Relaxed structures: AuAg

The crystal structure of AuAg was changed from R-3m to P-6m2, CuPt type or CsCl type. The composition was held, and the atoms and the lattice relaxed within each structure's symmetry.

AuAg (P-6m2), relaxed in PBE (VASP):
{"group": "P-6m2", "cell": {"a": 2.913, "c": 4.856}, "sites": [["Ag", "1b", 0, 0, 0.5], ["Au", "1e", "2/3", "1/3", 0]]}
